SiGe3C (Imm2)

SiGe3C was modelled from SnGe3C (Imm2; itself made from Ge by substitution) by replacing Sn by Si.

How was it computed?
VASP relaxed the cell in r2SCAN, with PBE PAW potentials (C, Si, Ge_d), a 520 eV cutoff, Gaussian smearing of 0.1 eV. A copy was also relaxed with the machine-learned potential MACE-MPA-0.

Computing times, on virtual CPUs of a shared Intel Xeon server
Method | k-points | One run
r2SCAN (VASP) | 11×11×11 | 3.8 min on 12 CPUs
MACE-MPA-0 | n/a | under 1 s on 1 CPU
One run is the wall time to compute the 10-atom cell from scratch, at fixed geometry with those k-points, plus any analysis of its bands, orbitals and charges, which differs between methods.

The cell's proportions changed by 35% as it relaxed. The formation energy's elemental references include diamond-cubic C. The density of states is a broadened average over interpolated bands, and can be 20% or more from the value at the Fermi level itself.

Where are the atoms?
data_SiGe3C
_symmetry_space_group_name_H-M 'Imm2'
_symmetry_Int_Tables_number 44
_cell_length_a 3.655
_cell_length_b 18.615
_cell_length_c 5.132
_cell_angle_alpha 90
_cell_angle_beta 90
_cell_angle_gamma 90
loop_
_atom_site_label
_atom_site_fract_x
_atom_site_fract_y
_atom_site_fract_z
C1 0 0.209 0.9854
Ge1 0 0.3895 0.9968
Ge2 0 0.1148 0.7903
Ge3 0 0.2865 0.7061
Si1 0 0 0.0134
Si2 0.5 0 0.2794

What does the calculation predict?
Property | Method and value
Formation energy (eV/atom) | r2SCAN gives 0.359, MACE-MPA-0 gives 0.360
Volume per atom (Å³) | r2SCAN gives 17.46, MACE-MPA-0 gives 17.48
Bulk modulus (GPa) | MACE-MPA-0 gives 94
Density of states at E_F (states/eV per atom) | r2SCAN gives 0.03

It has no band gap in r2SCAN.

What is known of its stability?
At 0 K, MACE-MPA-0 finds no imaginary vibration in a supercell of 80 atoms. In r2SCAN it is unstable against its elements.